Relaxed structures: Ge3SiO8

A uniaxial stress strained Ge3SiO8 along [001]. Positive strain is tensile. Indices refer to the conventional cell of the ordered crystal (C2/m). On the tetragonal axes of the simpler crystal in which Si and Ge aren't told apart, [001] is of the type <100>. The atoms and the rest of the lattice relaxed, so that the only stress is the imposed one.

Ge3SiO8 (C2/m), relaxed in LAK (VASP):
{"group": "C2/m", "cell": {"a": 8.728, "b": 5.67, "c": 4.379, "beta": 90.16}, "sites": [["Ge", "2b", 0, 0.5, 0], ["Ge", "4f", 0.25, 0.25, 0.5], ["O", "4i", 0.1491, 0.5, 0.3133], ["O", "4i", 0.1519, 0, 0.2928], ["O", "8j", 0.0948, 0.2377, 0.8111], ["Si", "2a", 0, 0, 0]]}

Ge3SiO8 (C2/m), -1% uniaxial strain along [001], relaxed in r2SCAN (VASP):
{"group": "C2/m", "cell": {"a": 8.737, "b": 5.666, "c": 4.319, "beta": 90.18}, "sites": [["Ge", "2b", 0, 0.5, 0], ["Ge", "4f", 0.25, 0.25, 0.5], ["O", "4i", 0.1504, 0.5, 0.31], ["O", "4i", 0.1526, 0, 0.2894], ["O", "8j", 0.0938, 0.238, 0.8075], ["Si", "2a", 0, 0, 0]]}

Ge3SiO8 (C2/m), -1% uniaxial strain along [001], relaxed in PBE (VASP):
{"group": "C2/m", "cell": {"a": 8.863, "b": 5.722, "c": 4.384, "beta": 90.22}, "sites": [["Ge", "2b", 0, 0.5, 0], ["Ge", "4f", 0.25, 0.25, 0.5], ["O", "4i", 0.1504, 0.5, 0.3116], ["O", "4i", 0.1532, 0, 0.2899], ["O", "8j", 0.0932, 0.2373, 0.809], ["Si", "2a", 0, 0, 0]]}

Ge3SiO8 (C2/m), -1% uniaxial strain along [001], relaxed in LAK (VASP):
{"group": "C2/m", "cell": {"a": 8.765, "b": 5.68, "c": 4.334, "beta": 90.17}, "sites": [["Ge", "2b", 0, 0.5, 0], ["Ge", "4f", 0.25, 0.25, 0.5], ["O", "4i", 0.1505, 0.5, 0.3103], ["O", "4i", 0.153, 0, 0.2898], ["O", "8j", 0.0936, 0.2378, 0.8079], ["Si", "2a", 0, 0, 0]]}

Ge3SiO8 (C2/m), +1% uniaxial strain along [001], relaxed in r2SCAN (VASP):
{"group": "C2/m", "cell": {"a": 8.655, "b": 5.647, "c": 4.406, "beta": 90.18}, "sites": [["Ge", "2b", 0, 0.5, 0], ["Ge", "4f", 0.25, 0.25, 0.5], ["O", "4i", 0.1475, 0.5, 0.3161], ["O", "4i", 0.1503, 0, 0.2954], ["O", "8j", 0.0965, 0.2379, 0.8138], ["Si", "2a", 0, 0, 0]]}

Ge3SiO8 (C2/m), +1% uniaxial strain along [001], relaxed in PBE (VASP):
{"group": "C2/m", "cell": {"a": 8.789, "b": 5.702, "c": 4.472, "beta": 90.22}, "sites": [["Ge", "2b", 0, 0.5, 0], ["Ge", "4f", 0.25, 0.25, 0.5], ["O", "4i", 0.1477, 0.5, 0.3175], ["O", "4i", 0.151, 0, 0.2958], ["O", "8j", 0.0957, 0.2372, 0.8151], ["Si", "2a", 0, 0, 0]]}

Ge3SiO8 (C2/m), +1% uniaxial strain along [001], relaxed in LAK (VASP):
{"group": "C2/m", "cell": {"a": 8.689, "b": 5.661, "c": 4.422, "beta": 90.16}, "sites": [["Ge", "2b", 0, 0.5, 0], ["Ge", "4f", 0.25, 0.25, 0.5], ["O", "4i", 0.1478, 0.5, 0.316], ["O", "4i", 0.1509, 0, 0.2955], ["O", "8j", 0.096, 0.2376, 0.8139], ["Si", "2a", 0, 0, 0]]}

Ge3SiO8 (C2/m), +2% uniaxial strain along [001], relaxed in r2SCAN (VASP):
{"group": "C2/m", "cell": {"a": 8.617, "b": 5.637, "c": 4.449, "beta": 90.18}, "sites": [["Ge", "2b", 0, 0.5, 0], ["Ge", "4f", 0.25, 0.25, 0.5], ["O", "4i", 0.1462, 0.5, 0.3187], ["O", "4i", 0.1492, 0, 0.2981], ["O", "8j", 0.0977, 0.2378, 0.8166], ["Si", "2a", 0, 0, 0]]}

Ge3SiO8 (C2/m), +2% uniaxial strain along [001], relaxed in PBE (VASP):
{"group": "C2/m", "cell": {"a": 8.756, "b": 5.691, "c": 4.516, "beta": 90.23}, "sites": [["Ge", "2b", 0, 0.5, 0], ["Ge", "4f", 0.25, 0.25, 0.5], ["O", "4i", 0.1465, 0.5, 0.32], ["O", "4i", 0.1501, 0, 0.2984], ["O", "8j", 0.0968, 0.2371, 0.8178], ["Si", "2a", 0, 0, 0]]}

Ge3SiO8 (C2/m), +2% uniaxial strain along [001], relaxed in LAK (VASP):
{"group": "C2/m", "cell": {"a": 8.647, "b": 5.653, "c": 4.466, "beta": 90.16}, "sites": [["Ge", "2b", 0, 0.5, 0], ["Ge", "4f", 0.25, 0.25, 0.5], ["O", "4i", 0.1465, 0.5, 0.3186], ["O", "4i", 0.1499, 0, 0.2981], ["O", "8j", 0.0972, 0.2375, 0.8167], ["Si", "2a", 0, 0, 0]]}

Ge3SiO8 (C2/m), +2% uniaxial strain along [001], other dimensions held, relaxed in r2SCAN (VASP):
{"group": "C2/m", "cell": {"a": 8.696, "b": 5.657, "c": 4.449, "beta": 90.18}, "sites": [["Ge", "2b", 0, 0.5, 0], ["Ge", "4f", 0.25, 0.25, 0.5], ["O", "4i", 0.1475, 0.5, 0.3171], ["O", "4i", 0.1504, 0, 0.2969], ["O", "8j", 0.0964, 0.2378, 0.8151], ["Si", "2a", 0, 0, 0]]}

Ge3SiO8 (C2/m), +2% uniaxial strain along [001], other dimensions held, relaxed in PBE (VASP):
{"group": "C2/m", "cell": {"a": 8.825, "b": 5.712, "c": 4.516, "beta": 90.23}, "sites": [["Ge", "2b", 0, 0.5, 0], ["Ge", "4f", 0.25, 0.25, 0.5], ["O", "4i", 0.1477, 0.5, 0.3187], ["O", "4i", 0.1511, 0, 0.2974], ["O", "8j", 0.0957, 0.2371, 0.8166], ["Si", "2a", 0, 0, 0]]}

Ge3SiO8 (C2/m), +2% uniaxial strain along [001], other dimensions held, relaxed in LAK (VASP):
{"group": "C2/m", "cell": {"a": 8.728, "b": 5.67, "c": 4.466, "beta": 90.17}, "sites": [["Ge", "2b", 0, 0.5, 0], ["Ge", "4f", 0.25, 0.25, 0.5], ["O", "4i", 0.1477, 0.5, 0.3171], ["O", "4i", 0.1511, 0, 0.2971], ["O", "8j", 0.096, 0.2374, 0.8153], ["Si", "2a", 0, 0, 0]]}
